Cubic TiTaWGa from first principles

This crystal was built from TiTaWAl (F-43m) by replacing Al by Ga.

Our DFT code relaxed the cell in r2SCAN, with our DFT code's soft PAW datasets, plane waves to 500 eV, Gaussian smearing of 0.1 eV. A copy was also relaxed with PBEsol (our DFT code), the machine-learned potential PET-MAD-S 1.6 and SCAN+rVV10 (VASP).

Computing times, on virtual CPUs of a shared AMD EPYC server
Method | k-points | One run
r2SCAN (our DFT code) | 11×11×11 | 27 s on 1 CPU
PBEsol (our DFT code) | 11×11×11 | 16 s on 1 CPU
SCAN+rVV10 (VASP) | 11×11×11 | not given
rSCAN (GPAW) | 11×11×11 | not given
HSE06 (our DFT code) | 9×9×9 | 29 s on 4 CPUs
PET-MAD-S 1.6 | n/a | under 1 s on 1 CPU
PBEsol+DMFT (w2dynamics) | 16×16×16 | not given
One run is the wall time to compute the 4-atom cell from scratch, at fixed geometry with those k-points, plus any analysis of its bands, orbitals and charges, which differs between methods. DMFT's k-points and times are for primitive cells, which can have fewer atoms, and one run covers its bands and all the iterations of its loop.

SCAN+rVV10 is the meta-GGA SCAN with nonlocal correlation for dispersion forces. The density of states is a broadened average over interpolated bands, and can be 20% or more from the value at the Fermi level itself. A review of the runs doubts the density of states, as the average over energy may be far from the value at the Fermi level itself, and can even change the other way.

data_TiTaWGa
_symmetry_space_group_name_H-M 'F-43m'
_symmetry_Int_Tables_number 216
_cell_length_a 6.372
_cell_length_b 6.372
_cell_length_c 6.372
_cell_angle_alpha 90
_cell_angle_beta 90
_cell_angle_gamma 90
loop_
_atom_site_label
_atom_site_fract_x
_atom_site_fract_y
_atom_site_fract_z
Ga1 0.25 0.25 0.75
Ti1 0 0 0
Ta1 0 0 0.5
W1 0.25 0.25 0.25

At 0 K, PBEsol finds no imaginary vibration in a supercell of 256 atoms.

Property | r2SCAN | PBEsol | PET-MAD-S 1.6 | SCAN+rVV10
Formation energy (eV/atom) | −0.181 | −0.157 | −0.120 | −0.229
Volume per atom (Å³) | 16.17 | 15.88 | 16.14 | 15.87
Bulk modulus (GPa) | n/a | 195 | 169 | n/a
Density of states at E_F (states/eV per atom) | 0.36 | 0.39 | n/a | 0.35
Shear modulus (GPa) | n/a | 55 | 53 | n/a
Debye temperature from elasticity (K) | n/a | 279 | 273 | n/a
Highest phonon at Γ (cm⁻¹) | n/a | 244 | 233 | n/a

It has no band gap in r2SCAN, and the states at the Fermi level are mainly Ti d and Ta d. The hybrid HSE06 in our DFT code disagrees on the shear modulus, giving 71 GPa. Dynamical mean-field theory (PBEsol+DMFT in w2dynamics; U = 3.7 eV and J = 0.57 eV on Ti d) describes the paramagnet at 600 K. Such results depend on U and J. The paramagnet is a Fermi liquid. It has a mass enhancement of 1.0 and no large unscreened d moment.